Orthorhombic PbMo3C2Ge2 from first principles

This crystal was modelled from SnSi3C2Ge2 (Cmm2; itself made from SiGe by substitution) by replacing Sn by Pb, then replacing Si by Mo.

VASP relaxed the cell in r2SCAN, with PBE PAW potentials (C, Ge_d, Mo_sv, Pb_d), a 520 eV cutoff, Gaussian smearing of 0.1 eV.

Computing times, on virtual CPUs of a shared server
Method | k-points | One run
r2SCAN (VASP) | 8×8×7 | not given
r2SCAN (GPAW) | 8×8×7 | 2.9 min on 8 CPUs
One run is the wall time to compute the 8-atom cell from scratch, at fixed geometry with those k-points, plus any analysis of its bands, orbitals and charges, which differs between methods.

A machine-learned potential finds that this structure, once disturbed, distorts and gains at least 266 meV per atom. The density of states is a broadened average over interpolated bands, and can be 20% or more from the value at the Fermi level itself. The formation energy's elemental references include diamond-cubic C.

The crystal is orthorhombic (Cmm2). Its primitive cell in fractional coordinates:
a, b, c = 5.26, 5.26, 5.758 Å; α, β, γ = 90°, 90°, 110.83°
C 0.3122 0.6878 0.7511
C 0.6878 0.3122 0.7511
Mo 0 0.5 0.9544
Mo 0.5 0.5 0.5619
Mo 0.5 0 0.9544
Ge 0.2468 0.2468 0.1913
Ge 0.7532 0.7532 0.1913
Pb 0 0 0.6444

In r2SCAN it is unstable against its elements.

Property | r2SCAN
Formation energy (eV/atom) | 0.666
Volume per atom (Å³) | 18.61
Density of states at E_F (states/eV per atom) | 0.63

It has no band gap in r2SCAN, and the states at the Fermi level are mainly Mo d. The machine-learned potential PET-MAD-S 1.6 has no result, as it relaxes the crystal to another structure.